SbBP2 (P-3m1)

SbBP2 was built from AlBN2 (P-3m1; itself made from BN by substitution) by replacing Al by Sb, then replacing N by P.

Structure relaxed by rev-vdW-DF2 in the program VASP.

Computing times, on virtual CPUs of a shared server
Method | k-points | One run
rev-vdW-DF2 (VASP) | 13×13×2 | 2.8 min on 1 CPU
SCAN (VASP) | 13×13×2 | 4.7 min on 2 CPUs
One run is the wall time to compute the 8-atom cell from scratch, at fixed geometry with those k-points, plus any analysis of its bands, orbitals and charges, which differs between methods.

An atom moved by 1.1 Å as the cell relaxed, so its bonds may not be those that it was built with. A machine-learned potential finds that this structure, once disturbed, distorts and gains at least 130 meV per atom. The density of states is a broadened average over interpolated bands, and can be 20% or more from the value at the Fermi level itself. The formation energy's elemental references include orthorhombic P.

data_SbBP2
_symmetry_space_group_name_H-M 'P-3m1'
_symmetry_Int_Tables_number 164
_cell_length_a 3.235
_cell_length_b 3.235
_cell_length_c 15.555
_cell_angle_alpha 90
_cell_angle_beta 90
_cell_angle_gamma 120
loop_
_atom_site_label
_atom_site_fract_x
_atom_site_fract_y
_atom_site_fract_z
B1 0 0 0.116
P1 0.3333 0.6667 0.0805
P2 0.6667 0.3333 0.4599
Sb1 0 0 0.2678

At 0 K, rev-vdW-DF2 finds it unstable, with imaginary vibration at the zone centre (down to 41i cm⁻¹). In rev-vdW-DF2 it is unstable against its elements.

Formation energy (eV/atom): rev-vdW-DF2 gives 0.045
Volume per atom (Å³): rev-vdW-DF2 gives 17.62
Density of states at E_F (states/eV per atom): rev-vdW-DF2 gives 0.27
Highest phonon at Γ (cm⁻¹): rev-vdW-DF2 gives 781

It has no band gap in rev-vdW-DF2, and the states at the Fermi level are mainly Sb p and P p.